Pt5CoSi2Ge (Pm)

This crystal was built from Pd5CoSi2Ge (Pm; itself made from Pd2Si by substitution) by replacing Pd by Pt.

How was it computed?
VASP relaxed the cell in PBEsol, with PBE PAW potentials (Si, Co, Ge_d, Pt), a 500 eV cutoff, Gaussian smearing of 0.1 eV. That geometry also served for r2SCAN (VASP). A copy was also relaxed with the machine-learned potential MACE-MPA-0.

Computing times, on virtual CPUs of a shared server
Method | k-points | One run
PBEsol (VASP) | 6×10×6 | 3.3 min on 8 CPUs
r2SCAN (VASP) | 6×10×6 | 6.2 min on 16 CPUs
MACE-MPA-0 | n/a | under 1 s on 1 CPU
One run is the wall time to compute the 9-atom cell from scratch, at fixed geometry with those k-points, plus any analysis of its bands, orbitals and charges, which differs between methods.

The density of states is a broadened average over interpolated bands, and can be 20% or more from the value at the Fermi level itself. The spins were started parallel, and another order may lie lower.

What does the calculation predict?
Property | PBEsol | MACE-MPA-0 | r2SCAN
Formation energy (eV/atom) | −0.546 | −0.514 | n/a
Spin moment per atom (μB) | 0.06 | n/a | 0.13
Volume per atom (Å³) | 14.07 | 14.54 | n/a
Bulk modulus (GPa) | n/a | 188 | n/a
Density of states at E_F (states/eV per atom) | 0.53 | n/a | 0.31

It has no band gap in PBEsol, and the states at the Fermi level are mainly Co d and Pt d.

What is known of its stability?
At 0 K, MACE-MPA-0 finds no imaginary vibration in a supercell of 72 atoms.

Where are the atoms?
data_Pt5CoSi2Ge
_symmetry_space_group_name_H-M 'Pm'
_symmetry_Int_Tables_number 6
_cell_length_a 6.319
_cell_length_b 3.598
_cell_length_c 6.378
_cell_angle_alpha 90
_cell_angle_beta 119.13
_cell_angle_gamma 90
loop_
_atom_site_label
_atom_site_fract_x
_atom_site_fract_y
_atom_site_fract_z
Si1 0.3525 0 0.6842
Si2 0.9929 0.5 0.9983
Co1 0.75 0 0.9984
Ge1 0.6697 0 0.3162
Pt1 0.2675 0 0.2727
Pt2 0.0007 0 0.7321
Pt3 0.3905 0.5 0.9848
Pt4 0.5942 0.5 0.6414
Pt5 0.982 0.5 0.3719